Relaxed structures: SnC3

In SnC3, every Sn atom was replaced by Si or Pb. Each began in the structure of SnC3, and the atoms and the lattice relaxed within its symmetry.

SnC3 (P-4m2), relaxed in TPSS (VASP):
{"group": "P-4m2", "cell": {"a": 2.983, "c": 4.699}, "sites": [["C", "1d", 0, 0, 0.5], ["C", "2g", 0, 0.5, 0.3238], ["Sn", "1b", 0.5, 0.5, 0]]}

SnC3 (P-4m2), relaxed in BLYP (SIESTA):
{"group": "P-4m2", "cell": {"a": 3.076, "c": 4.728}, "sites": [["C", "1d", 0, 0, 0.5], ["C", "2g", 0, 0.5, 0.3179], ["Sn", "1b", 0.5, 0.5, 0]]}

SiC3 (P-4m2), relaxed in TPSS (VASP):
{"group": "P-4m2", "cell": {"a": 2.804, "c": 4.103}, "sites": [["C", "1d", 0, 0, 0.5], ["C", "2g", 0, 0.5, 0.2863], ["Si", "1b", 0.5, 0.5, 0]]}

PbC3 (P-4m2), unstable to distortion according to a learned potential, relaxed in TPSS (VASP):
{"group": "P-4m2", "cell": {"a": 2.718, "c": 6.561}, "sites": [["C", "1d", 0, 0, 0.5], ["C", "2g", 0, 0.5, 0.3784], ["Pb", "1b", 0.5, 0.5, 0]]}

PbC3 (P-4m2), unstable to distortion according to a learned potential, relaxed in BLYP (SIESTA):
{"group": "P-4m2", "cell": {"a": 2.8, "c": 6.826}, "sites": [["C", "1d", 0, 0, 0.5], ["C", "2g", 0, 0.5, 0.3805], ["Pb", "1b", 0.5, 0.5, 0]]}

PbC3 (P-4m2), held on the lattice of SnC3, relaxed in PBE (VASP):
{"group": "P-4m2", "cell": {"a": 2.985, "c": 4.671}, "sites": [["C", "1d", 0, 0, 0.5], ["C", "2g", 0, 0.5, 0.3371], ["Pb", "1b", 0.5, 0.5, 0]]}

PbC3 (P-4m2), held on the lattice of SnC3, relaxed in PBEsol (GPAW):
{"group": "P-4m2", "cell": {"a": 2.952, "c": 4.635}, "sites": [["C", "1d", 0, 0, 0.5], ["C", "2g", 0, 0.5, 0.3375], ["Pb", "1b", 0.5, 0.5, 0]]}

PbC3 (P-4m2), held on the lattice of SnC3, relaxed in TPSS (VASP):
{"group": "P-4m2", "cell": {"a": 2.984, "c": 4.699}, "sites": [["C", "1d", 0, 0, 0.5], ["C", "2g", 0, 0.5, 0.3416], ["Pb", "1b", 0.5, 0.5, 0]]}
